Relaxed structures: Li3SbO4

In Li3SbO4, every O atom was replaced by S or Se. Each began in the structure of Li3SbO4, and the atoms and the lattice relaxed within its symmetry.

Li3SbO4 (I4/mmm), relaxed in r2SCAN (VASP):
{"group": "I4/mmm", "cell": {"a": 4.12, "c": 8.545}, "sites": [["Li", "2a", 0, 0, 0], ["Li", "4d", 0, 0.5, 0.25], ["O", "4c", 0, 0.5, 0], ["O", "4e", 0, 0, 0.2776], ["Sb", "2b", 0, 0, 0.5]]}

Li3SbO4 (I4/mmm), relaxed in mBEEF (VASP):
{"group": "I4/mmm", "cell": {"a": 4.098, "c": 8.628}, "sites": [["Li", "2a", 0, 0, 0], ["Li", "4d", 0, 0.5, 0.25], ["O", "4c", 0, 0.5, 0], ["O", "4e", 0, 0, 0.2803], ["Sb", "2b", 0, 0, 0.5]]}

Li3SbO4 (I4/mmm), relaxed in WC (SIESTA):
{"group": "I4/mmm", "cell": {"a": 4.215, "c": 8.573}, "sites": [["Li", "2a", 0, 0, 0], ["Li", "4d", 0, 0.5, 0.25], ["O", "4c", 0, 0.5, 0], ["O", "4e", 0, 0, 0.274], ["Sb", "2b", 0, 0, 0.5]]}

Li3SbS4 (I4/mmm), unstable to distortion according to a learned potential, relaxed in r2SCAN (VASP):
{"group": "I4/mmm", "cell": {"a": 5.221, "c": 10.347}, "sites": [["Li", "2a", 0, 0, 0], ["Li", "4d", 0, 0.5, 0.25], ["S", "4c", 0, 0.5, 0], ["S", "4e", 0, 0, 0.2678], ["Sb", "2b", 0, 0, 0.5]]}

Li3SbS4 (I4/mmm), unstable to distortion according to a learned potential, relaxed in PBEsol (VASP):
{"group": "I4/mmm", "cell": {"a": 5.182, "c": 10.246}, "sites": [["Li", "2a", 0, 0, 0], ["Li", "4d", 0, 0.5, 0.25], ["S", "4c", 0, 0.5, 0], ["S", "4e", 0, 0, 0.2624], ["Sb", "2b", 0, 0, 0.5]]}

Li3SbS4 (I4/mmm), unstable to distortion according to a learned potential, relaxed in mBEEF (VASP):
{"group": "I4/mmm", "cell": {"a": 5.212, "c": 10.394}, "sites": [["Li", "2a", 0, 0, 0], ["Li", "4d", 0, 0.5, 0.25], ["S", "4c", 0, 0.5, 0], ["S", "4e", 0, 0, 0.2707], ["Sb", "2b", 0, 0, 0.5]]}

Li3SbS4 (I4/mmm), unstable to distortion according to a learned potential, relaxed in WC (SIESTA):
{"group": "I4/mmm", "cell": {"a": 5.234, "c": 10.335}, "sites": [["Li", "2a", 0, 0, 0], ["Li", "4d", 0, 0.5, 0.25], ["S", "4c", 0, 0.5, 0], ["S", "4e", 0, 0, 0.2573], ["Sb", "2b", 0, 0, 0.5]]}

Li3SbSe4 (I4/mmm), unstable to distortion according to a learned potential, relaxed in r2SCAN (VASP):
{"group": "I4/mmm", "cell": {"a": 5.495, "c": 10.899}, "sites": [["Li", "2a", 0, 0, 0], ["Li", "4d", 0, 0.5, 0.25], ["Sb", "2b", 0, 0, 0.5], ["Se", "4c", 0, 0.5, 0], ["Se", "4e", 0, 0, 0.2599]]}

Li3SbSe4 (I4/mmm), unstable to distortion according to a learned potential, relaxed in PBEsol (VASP):
{"group": "I4/mmm", "cell": {"a": 5.452, "c": 10.771}, "sites": [["Li", "2a", 0, 0, 0], ["Li", "4d", 0, 0.5, 0.25], ["Sb", "2b", 0, 0, 0.5], ["Se", "4c", 0, 0.5, 0], ["Se", "4e", 0, 0, 0.2542]]}

Li3SbSe4 (I4/mmm), unstable to distortion according to a learned potential, relaxed in mBEEF (VASP):
{"group": "I4/mmm", "cell": {"a": 5.486, "c": 10.927}, "sites": [["Li", "2a", 0, 0, 0], ["Li", "4d", 0, 0.5, 0.25], ["Sb", "2b", 0, 0, 0.5], ["Se", "4c", 0, 0.5, 0], ["Se", "4e", 0, 0, 0.2634]]}

Li3SbSe4 (I4/mmm), unstable to distortion according to a learned potential, relaxed in WC (SIESTA):
{"group": "I4/mmm", "cell": {"a": 5.504, "c": 10.863}, "sites": [["Li", "2a", 0, 0, 0], ["Li", "4d", 0, 0.5, 0.25], ["Sb", "2b", 0, 0, 0.5], ["Se", "4c", 0, 0.5, 0], ["Se", "4e", 0, 0, 0.2506]]}
